Relaxed structures: Fe4Co3

In Fe4Co3, every Co atom was replaced by Ni, Pd or Pt. Each began in the structure of Fe4Co3, and the atoms and the lattice relaxed within its symmetry.

Fe4Ni3 (I4/mmm), spin-polarized, unstable to distortion according to a learned potential, relaxed in PBEsol (VASP):
{"group": "I4/mmm", "cell": {"a": 2.918, "c": 18.131}, "sites": [["Fe", "4e", 0, 0, 0.2854], ["Fe", "4e", 0, 0, 0.4297], ["Ni", "2a", 0, 0, 0], ["Ni", "4e", 0, 0, 0.1406]]}

Fe4Pt3 (I4/mmm), spin-polarized, relaxed in PBEsol (VASP):
{"group": "I4/mmm", "cell": {"a": 2.673, "c": 25.828}, "sites": [["Fe", "4e", 0, 0, 0.2835], ["Fe", "4e", 0, 0, 0.4278], ["Pt", "2a", 0, 0, 0], ["Pt", "4e", 0, 0, 0.1452]]}

Fe4Pd3 (I4/mmm), held on the lattice of Fe4Co3, spin-polarized, relaxed in PBEsol (VASP):
{"group": "I4/mmm", "cell": {"a": 2.798, "c": 19.644}, "sites": [["Fe", "4e", 0, 0, 0.2765], ["Fe", "4e", 0, 0, 0.4257], ["Pd", "2a", 0, 0, 0], ["Pd", "4e", 0, 0, 0.1468]]}
